Relaxed structures: Ni3Sn

In Ni3Sn, every Ni atom was replaced by Pd or Pt. Each began in the structure of Ni3Sn, and the atoms and the lattice relaxed within its symmetry.

Pd3Sn (Pm-3m), held on the lattice of Ni3Sn, relaxed in PBEsol (VASP):
{"group": "Pm-3m", "cell": {"a": 3.678}, "sites": [["Pd", "3c", 0, 0.5, 0.5], ["Sn", "1a", 0, 0, 0]]}

Pd3Sn (Pm-3m), held on the lattice of Ni3Sn, relaxed in LDA (GPAW):
{"group": "Pm-3m", "cell": {"a": 3.633}, "sites": [["Pd", "3c", 0, 0.5, 0.5], ["Sn", "1a", 0, 0, 0]]}
